Relaxed structures: GeTe

One point defect at a time was put into GeTe: Te vacancy; Ge-on-Te antisite; O interstitial. The perfect cell has 32 atoms. Its lattice was held, and the atoms relaxed.

A neutral Te vacancy in GeTe (R3m), 32-atom cell, relaxed in PBE (GPAW):
{"group": "R3m", "cell": {"a": 16.88, "c": 10.865}, "sites": [["Ge", "3a", 0, 0, 0.0014], ["Ge", "9b", 0.0007, 0.5004, 0.0053], ["Ge", "9b", 0.085, 0.17, 0.6735], ["Ge", "9b", 0.1492, 0.0746, 0.3425], ["Ge", "18c", 0.0009, 0.252, 0.0026], ["Te", "9b", 0.0839, 0.1677, 0.1384], ["Te", "9b", 0.1676, 0.3351, 0.8112], ["Te", "9b", 0.1679, 0.084, 0.8104], ["Te", "18c", 0.0883, 0.4205, 0.1381]]}

A neutral Ge-on-Te antisite in GeTe (R3m), 32-atom cell, relaxed in PBE (GPAW):
{"group": "R3m", "cell": {"a": 16.88, "c": 10.865}, "sites": [["Ge", "3a", 0, 0, 0.0042], ["Ge", "3a", 0, 0, 0.4876], ["Ge", "9b", 0.0013, 0.5006, 0.0031], ["Ge", "9b", 0.0826, 0.1652, 0.6631], ["Ge", "9b", 0.1509, 0.0754, 0.3589], ["Ge", "18c", 0.0851, 0.4182, 0.6692], ["Te", "9b", 0.0826, 0.1652, 0.141], ["Te", "9b", 0.1668, 0.3336, 0.8035], ["Te", "9b", 0.168, 0.084, 0.8043], ["Te", "18c", 0.085, 0.4171, 0.1392]]}

A neutral O interstitial in GeTe (R3m), 32-atom cell, relaxed in PBE (GPAW):
33
Lattice="0 -9.7456 3.6215 8.44 4.8728 3.6215 -8.44 4.8728 3.6215" pbc="T T T"
Ge 0.096 -0.045 0.102
Te 0.371 2.223 1.782
Ge 0.008 -2.467 3.645
Ge -2.082 1.222 3.636
Ge 0.012 4.849 3.636
Ge -4.209 4.867 3.629
Ge 4.251 4.883 3.645
Ge 2.198 -6.151 3.724
Ge -4.225 -2.428 3.661
Ge 2.155 1.193 3.768
O -0.814 -6.839 3.912
Te 2.127 -3.669 5.14
Te -2.119 -3.625 5.146
Te -4.229 0.008 5.128
Te 0.013 -0.019 5.135
Te 4.199 0.013 5.078
Te -6.296 3.598 5.118
Te 6.352 3.649 5.14
Te -2.11 3.655 5.121
Te 2.134 3.655 5.135
Ge -2.112 -1.2 7.22
Ge 6.09 -1.079 7.17
Ge -4.215 2.36 7.226
Ge -2.04 6.126 7.226
Ge 2.094 6.085 7.22
Ge 2.101 -1.217 7.282
Ge -0.018 2.448 7.256
Te -4.153 -2.436 8.739
Te -0.011 -2.432 8.75
Te -2.135 1.198 8.687
Te 2.092 1.229 8.749
Te 0.006 4.906 8.687
Te 4.191 -2.442 8.767
